Relaxed structures: Ta6Nb

In Ta6Nb, a fraction x of the Ta atoms was replaced by V. Every composition used one cell of 14 atoms with 12 of these sites, and the atoms and the lattice relaxed.

Ta6Nb (R-3), relaxed in PBEsol:
{"group": "R-3", "cell": {"a": 12.28, "c": 2.836}, "sites": [["Nb", "3a", 0, 0, 0], ["Ta", "18f", 0.0477, 0.2382, 0.6735]]}

Ta6Nb (R-3), relaxed in HSE06:
{"group": "R-3", "cell": {"a": 12.358, "c": 2.87}, "sites": [["Nb", "3a", 0, 0, 0], ["Ta", "18f", 0.0472, 0.2375, 0.6784]]}

Ta9V3Nb2 (P1), relaxed in PBEsol:
14
Lattice="-0.0059 -0.0065 5.5725 -0.0025 -6.9696 -1.8494 6.0225 3.492 -1.8679" pbc="T T T"
Ta 3.388 -3.981 -1.852
V 5.155 0.988 -0.954
V 1.722 -1.989 -0.911
Ta 0.846 -4.391 0.019
Ta 4.32 -1.454 -0.037
Nb 0.024 -0.038 -0.011
Nb -0.006 -6.969 0.936
Ta 3.448 -3.988 0.944
Ta 2.573 0.5 0.926
Ta 5.232 0.958 1.833
Ta 1.652 -2.041 1.878
V 0.858 -4.47 2.805
Ta 4.289 -1.501 2.758
Ta 2.578 0.497 3.735

Ta9V3Nb2 (P1), relaxed in HSE06:
14
Lattice="-0.0184 -0.032 5.6271 -0.0275 -7.0432 -1.8358 6.0521 3.5667 -1.9155" pbc="T T T"
Ta 3.339 -4 -1.852
V 5.136 1 -1
Nb 6.006 -3.48 -0.94
V 1.713 -1.982 -0.916
Ta 4.355 -1.437 -0.066
Ta 0.833 -4.391 0.035
Nb 0.05 -0.062 -0.021
Ta 2.56 0.508 0.943
Ta 3.481 -4.001 0.977
Ta 5.265 0.944 1.844
Ta 1.587 -2.086 1.918
V 0.86 -4.533 2.85
Ta 4.281 -1.542 2.762
Ta 2.587 0.519 3.784

Ta3V3Nb (R-3), relaxed in PBEsol:
{"group": "R-3", "cell": {"a": 11.816, "c": 5.441}, "sites": [["Nb", "3a", 0, 0, 0], ["Nb", "3b", 0, 0, 0.5], ["Ta", "18f", 0.0488, 0.2428, 0.6659], ["V", "18f", 0.048, 0.2385, 0.164]]}

Ta3V3Nb (R-3), relaxed in HSE06 (doubtful: it relaxed to a cell whose proportions differ from the given one's by over 8%):
{"group": "R-3", "cell": {"a": 12.231, "c": 5.193}, "sites": [["Nb", "3a", 0, 0, 0], ["Nb", "3b", 0, 0, 0.5], ["Ta", "18f", 0.0491, 0.2456, 0.665], ["V", "18f", 0.0462, 0.2351, 0.1627]]}

TaV5Nb (P-1), relaxed in PBEsol:
{"group": "P-1", "cell": {"a": 5.328, "b": 6.8, "c": 6.841, "alpha": 113.38, "beta": 104.72, "gamma": 105.1}, "sites": [["Nb", "1a", 0, 0, 0], ["Nb", "1d", 0.5, 0, 0], ["Ta", "2i", 0.1384, 0.8531, 0.5618], ["V", "2i", 0.0797, 0.4311, 0.2791], ["V", "2i", 0.2274, 0.3075, 0.8672], ["V", "2i", 0.2828, 0.7029, 0.145], ["V", "2i", 0.3682, 0.1577, 0.4393], ["V", "2i", 0.4245, 0.5623, 0.709]]}

TaV5Nb (P-1), relaxed in HSE06:
{"group": "P-1", "cell": {"a": 5.491, "b": 6.619, "c": 6.741, "alpha": 108.16, "beta": 109.15, "gamma": 103.38}, "sites": [["Nb", "1a", 0, 0, 0], ["Nb", "1d", 0.5, 0, 0], ["Ta", "2i", 0.4331, 0.7106, 0.5654], ["V", "2i", 0.0631, 0.28, 0.4384], ["V", "2i", 0.1268, 0.5539, 0.8471], ["V", "2i", 0.1932, 0.848, 0.2734], ["V", "2i", 0.2836, 0.1472, 0.705], ["V", "2i", 0.3632, 0.4461, 0.1276]]}

V6Nb (R-3), relaxed in PBEsol:
{"group": "R-3", "cell": {"a": 11.219, "c": 2.626}, "sites": [["Nb", "3a", 0, 0, 0], ["V", "18f", 0.0488, 0.245, 0.6655]]}

V6Nb (R-3), relaxed in HSE06:
{"group": "R-3", "cell": {"a": 11.211, "c": 2.663}, "sites": [["Nb", "3a", 0, 0, 0], ["V", "18f", 0.0464, 0.247, 0.6597]]}
